Computed properties of AgH4BiO4 (P2/m)

This crystal was derived from CuH4BiO4 (P2/m; itself made from H2NiO2 by substitution) by replacing Cu by Ag.

We optimised the atoms and lattice with plane-wave PBE+D3(BJ) in VASP, keeping the symmetry.

Computing times, on virtual CPUs of a shared server
Method | k-points | One run
PBE+D3(BJ) (VASP) | 8×9×6 | 4.5 min on 1 CPU
One run is the wall time to compute the 10-atom cell from scratch, at fixed geometry with those k-points, plus any analysis of its bands, orbitals and charges, which differs between methods.

A machine-learned potential finds that this structure, once disturbed, distorts and gains at least 37 meV per atom. Spin-orbit coupling is left out of the properties listed below, though the crystal holds Bi.

The crystal is monoclinic (P2/m). Its primitive cell in fractional coordinates:
a, b, c = 4.586, 3.761, 6.493 Å; α, β, γ = 90°, 91.69°, 90°
H 0.4647 0 0.672
H 0.5435 0.5 0.8298
H 0.4565 0.5 0.1702
H 0.5353 0 0.328
O 0.252 0 0.6517
O 0.754 0.5 0.8116
O 0.246 0.5 0.1884
O 0.748 0 0.3483
Ag 0 0 0
Bi 0 0.5 0.5

Ag has 6 O at 2.49 to 2.57 Å; Bi has 6 O at 2.35 to 2.40 Å.

Method | Band gap (eV) | Formation energy (eV/atom) | Volume per atom (Å³) | Harmonic-mean electron mass (m_e)
PBE+D3(BJ) | 1.11 | −0.856 | 11.20 | 0.587

In PBE+D3(BJ) the gap is direct; the valence edge is mainly Ag d and O p; the conduction edge is mainly Bi p and O p.